Computed properties of Sc2HfO4 (Cmmm)

This crystal was modelled from Sc2HfS4 (Cmmm) by replacing S by O.

How was it computed?
The geometry is from r2SCAN (500 eV cutoff) under symmetry constraints. Values from PBEsol and the machine-learned potential SevenNet-0 follow a separate relaxation.

Computing times, on virtual CPUs of a shared Intel Xeon server
Method | k-points | One run
r2SCAN | 7×7×12 | 1.7 min on 1 CPU
PBEsol | 7×7×12 | 76 s on 1 CPU
r2SCAN (second run) | 7×7×12 | 68 s on 1 CPU
SevenNet-0 | n/a | under 1 s on 1 CPU
One run is the wall time to compute the 7-atom cell from scratch, at fixed geometry with those k-points, plus any analysis of its bands, orbitals and charges, which differs between methods.

The density of states is a broadened average over interpolated bands, and can be 20% or more from the value at the Fermi level itself.

Where are the atoms?
The crystal is orthorhombic (Cmmm). Its primitive cell in POSCAR format:
Sc2HfO4
1.0
3.1307 -4.3954 0
3.1307 4.3954 0
0 0 3.157
O Sc Hf
4 2 1
Direct
0.2754 0.2754 0
0.7246 0.7246 0
0.7442 0.2558 0.5
0.2558 0.7442 0.5
0 0.5 0
0.5 0 0
0.5 0.5 0.5

What does the calculation predict?
Formation energy (eV/atom): r2SCAN gives −3.293, PBEsol gives −3.151, SevenNet-0 gives −3.061
Volume per atom (Å³): r2SCAN gives 12.41, PBEsol gives 12.14, SevenNet-0 gives 12.64
Bulk modulus (GPa): PBEsol gives 135, SevenNet-0 gives 109
Density of states at E_F (states/eV per atom): r2SCAN gives 0.33, PBEsol gives 0.33
Shear modulus (GPa): PBEsol gives 87, SevenNet-0 gives 48
Debye temperature from elasticity (K): PBEsol gives 525, SevenNet-0 gives 398
Highest phonon at Γ (cm⁻¹): r2SCAN gives 520, PBEsol gives 513, SevenNet-0 gives 447

It has no band gap in r2SCAN, and the states at the Fermi level are mainly Sc d and Hf d.

What is known of its stability?
At 0 K, r2SCAN finds no imaginary vibration at the zone centre, though SevenNet-0 finds it unstable, with imaginary vibration in a supercell of 56 atoms (down to 123i cm⁻¹).